Relaxed structures: Zr3O

Films of Zr3O with (10-10) faces were cut to different thicknesses. Each has the bulk's composition, and bare surfaces. The in-plane lattice was held at the bulk's, and all atoms relaxed.

The (10-10) surface of Zr3O (R-3c), 4.8 Å film, relaxed in r2SCAN:
24
Lattice="15.5808 0 0 0 5.6568 0 0 0 16.3042" pbc="T T F"
Zr 11.704 1.038 6.638
Zr 1.279 1.402 6.605
O 10.4 2.639 6.576
O 2.61 3.018 6.576
Zr 9.069 4.255 6.605
Zr 3.914 4.619 6.638
Zr 6.494 1.081 6.69
Zr 14.285 4.576 6.69
Zr 3.879 1.907 8.069
Zr 11.669 3.75 8.069
O 5.194 0 8.152
O 12.984 0 8.152
Zr 9.089 1.585 8.152
Zr 14.299 1.907 8.235
Zr 6.509 3.75 8.235
Zr 1.298 4.071 8.152
Zr 11.684 1.081 9.614
Zr 3.893 4.576 9.614
Zr 6.474 1.038 9.666
Zr 1.318 1.402 9.699
O 7.778 2.639 9.728
O 15.568 3.018 9.728
Zr 9.108 4.255 9.699
Zr 14.264 4.619 9.666

The (10-10) surface of Zr3O (R-3c), 4.8 Å film, relaxed in PBEsol:
24
Lattice="15.4463 0 0 0 5.5923 0 0 0 16.3042" pbc="T T F"
Zr 11.642 1.033 6.638
Zr 1.226 1.429 6.629
O 10.297 2.581 6.557
O 2.573 3.012 6.557
Zr 8.949 4.164 6.629
Zr 3.919 4.559 6.638
Zr 6.437 1.088 6.726
Zr 14.16 4.504 6.726
Zr 3.811 1.86 8.031
Zr 11.534 3.733 8.031
O 5.149 0 8.152
O 12.872 0 8.152
Zr 9.01 1.507 8.152
Zr 1.287 4.085 8.152
Zr 14.21 1.86 8.273
Zr 6.487 3.733 8.273
Zr 11.584 1.088 9.578
Zr 3.861 4.504 9.578
Zr 6.379 1.033 9.666
Zr 1.349 1.429 9.675
O 7.724 2.581 9.747
O 0.001 3.012 9.747
Zr 9.072 4.164 9.675
Zr 14.102 4.559 9.666

The (10-10) surface of Zr3O (R-3c), 6.5 Å film, relaxed in r2SCAN:
32
Lattice="15.5808 0 0 0 5.6568 0 0 0 17.9185" pbc="T T F"
Zr 6.601 0.917 6.612
Zr 11.679 1.315 6.58
O 2.55 2.753 6.623
O 10.341 2.904 6.623
Zr 3.889 4.341 6.58
Zr 14.391 4.739 6.612
Zr 1.246 1.028 6.837
Zr 9.036 4.629 6.837
O 13.016 0.249 7.952
Zr 3.939 1.617 7.96
Zr 11.73 4.04 7.96
O 5.225 5.408 7.952
Zr 9.137 1.88 8.197
Zr 14.249 2.15 8.239
Zr 6.458 3.507 8.239
Zr 1.347 3.776 8.197
Zr 6.526 0.678 9.68
Zr 11.637 0.948 9.721
Zr 3.847 4.709 9.721
Zr 14.316 4.978 9.68
Zr 1.254 1.211 9.958
O 7.759 2.579 9.966
O 15.549 3.078 9.966
Zr 9.045 4.446 9.958
Zr 3.948 1.8 11.081
Zr 11.738 3.856 11.081
O 2.643 0.076 11.296
Zr 9.095 1.513 11.339
Zr 14.174 1.911 11.307
Zr 6.383 3.746 11.307
Zr 1.305 4.144 11.339
O 10.434 5.581 11.296

The (10-10) surface of Zr3O (R-3c), 6.5 Å film, relaxed in PBEsol:
32
Lattice="15.4463 0 0 0 5.5923 0 0 0 17.9185" pbc="T T F"
Zr 6.53 0.889 6.643
Zr 11.578 1.285 6.603
O 2.528 2.726 6.629
O 10.251 2.867 6.629
Zr 3.855 4.308 6.603
Zr 14.253 4.704 6.643
Zr 1.232 1.02 6.861
Zr 8.955 4.573 6.861
O 12.904 0.246 7.986
Zr 3.892 1.596 7.984
Zr 11.615 3.997 7.984
O 5.181 5.346 7.986
Zr 9.055 1.849 8.204
Zr 14.125 2.136 8.243
Zr 6.402 3.457 8.243
Zr 1.332 3.743 8.204
Zr 6.47 0.66 9.675
Zr 11.54 0.947 9.714
Zr 3.817 4.645 9.714
Zr 14.193 4.932 9.675
Zr 1.257 1.201 9.935
O 7.691 2.55 9.932
O 15.415 3.042 9.932
Zr 8.98 4.392 9.935
Zr 3.917 1.777 11.058
Zr 11.64 3.816 11.058
O 2.621 0.071 11.29
Zr 9.017 1.511 11.315
Zr 14.065 1.908 11.275
Zr 6.342 3.685 11.275
Zr 1.294 4.081 11.315
O 10.344 5.522 11.29

The (10-10) surface of Zr3O (R-3c), 8.1 Å film, relaxed in r2SCAN:
40
Lattice="15.5808 0 0 0 5.6568 0 0 0 19.5329" pbc="T T F"
Zr 1.345 1.106 6.621
Zr 6.51 1.095 6.621
Zr 11.624 1.11 6.645
O 2.597 2.84 6.599
O 10.388 2.817 6.599
Zr 3.834 4.547 6.645
Zr 9.135 4.55 6.621
Zr 14.3 4.562 6.621
O 13 0.044 8.045
O 5.21 5.613 8.045
Zr 3.914 1.834 8.066
Zr 9.068 1.901 8.129
Zr 1.278 3.756 8.129
Zr 11.704 3.823 8.066
Zr 14.295 1.902 8.17
Zr 6.504 3.754 8.17
Zr 6.492 0.98 9.722
Zr 14.283 4.677 9.722
Zr 11.686 0.905 9.766
Zr 1.298 0.98 9.811
O 0 2.828 9.766
O 7.79 2.828 9.766
Zr 9.089 4.677 9.811
Zr 3.895 4.751 9.766
Zr 9.076 1.902 11.363
Zr 14.303 1.901 11.403
Zr 1.286 3.754 11.363
Zr 6.513 3.756 11.403
O 10.371 0.044 11.487
Zr 3.877 1.834 11.467
Zr 11.667 3.823 11.467
O 2.581 5.613 11.487
Zr 1.28 1.095 12.912
Zr 6.446 1.106 12.911
Zr 11.747 1.11 12.888
O 5.193 2.84 12.934
O 12.983 2.817 12.934
Zr 3.957 4.547 12.888
Zr 9.071 4.562 12.912
Zr 14.236 4.55 12.911

The (10-10) surface of Zr3O (R-3c), 8.1 Å film, relaxed in PBEsol:
40
Lattice="15.4463 0 0 0 5.5923 0 0 0 19.5329" pbc="T T F"
O 2.571 2.822 6.608
O 10.294 2.77 6.608
Zr 1.336 1.102 6.655
Zr 6.442 1.083 6.664
Zr 11.524 1.074 6.681
Zr 3.801 4.518 6.681
Zr 9.059 4.49 6.655
Zr 14.165 4.509 6.664
O 12.89 0.029 8.084
Zr 3.876 1.825 8.087
Zr 8.981 1.86 8.14
Zr 1.258 3.732 8.14
Zr 11.599 3.768 8.087
O 5.166 5.563 8.084
Zr 14.172 1.872 8.191
Zr 6.449 3.72 8.191
Zr 6.43 0.974 9.736
Zr 14.153 4.618 9.736
Zr 11.585 0.886 9.766
Zr 1.293 0.974 9.796
O 0 2.796 9.766
O 7.723 2.796 9.766
Zr 9.017 4.618 9.796
Zr 3.862 4.706 9.766
Zr 8.998 1.872 11.342
Zr 1.274 3.72 11.342
O 10.28 0.029 11.449
Zr 3.847 1.825 11.446
Zr 14.188 1.86 11.393
Zr 6.465 3.732 11.393
Zr 11.57 3.768 11.446
O 2.557 5.563 11.449
Zr 1.281 1.083 12.869
Zr 6.387 1.102 12.878
Zr 11.646 1.074 12.851
O 5.152 2.822 12.924
O 12.875 2.77 12.924
Zr 3.923 4.518 12.851
Zr 9.005 4.509 12.869
Zr 14.11 4.49 12.878
